Orthorhombic Nb2VSn from first principles

The starting structure is that of Nb3Sn (Pm-3n), with 1/3 of the Nb replaced by V in one ordered arrangement.

The DFT code relaxed the cell in PBE, with the DFT code's soft PAW datasets, plane waves to 420 eV, Gaussian smearing of 0.1 eV. A copy was also relaxed with the machine-learned potential PET-OMat-S and r2SCAN.

Computing times, on virtual CPUs of a shared Intel Xeon (Granite Rapids) server
Method | k-points | One run
PBE | 7×7×7 | 2 min on 1 CPU
r2SCAN | 7×7×7 | 3.6 min on 1 CPU
PET-OMat-S | n/a | under 1 s on 1 CPU
One run is the wall time to compute the 8-atom cell from scratch, at fixed geometry with those k-points, plus any analysis of its bands, orbitals and charges, which differs between methods.

The density of states is a broadened average over interpolated bands, and can be 20% or more from the value at the Fermi level itself. PBE: This metal's phonons change too much with the k-mesh or smearing to give.

data_Nb2VSn
_symmetry_space_group_name_H-M 'Ama2'
_symmetry_Int_Tables_number 40
_cell_length_a 5.193
_cell_length_b 7.332
_cell_length_c 7.456
_cell_angle_alpha 90
_cell_angle_beta 90
_cell_angle_gamma 90
loop_
_atom_site_label
_atom_site_fract_x
_atom_site_fract_y
_atom_site_fract_z
V1 0.25 0.3693 0.3852
Nb1 0.25 0.1206 0.122
Nb2 0 0 0.4921
Sn1 0.25 0.2387 0.7507

Property | Method and value
Formation energy (eV/atom) | PBE gives −0.108, PET-OMat-S gives −0.103, r2SCAN gives −0.151
Volume per atom (Å³) | PBE gives 17.74, PET-OMat-S gives 17.85, r2SCAN gives 17.55
Bulk modulus (GPa) | PET-OMat-S gives 140
Density of states at E_F (states/eV per atom) | PBE gives 1.40, r2SCAN gives 1.28

It has no band gap in PBE, and the states at the Fermi level are mainly Nb d and V d.

At 0 K, PBE finds almost no stiffness against one strain.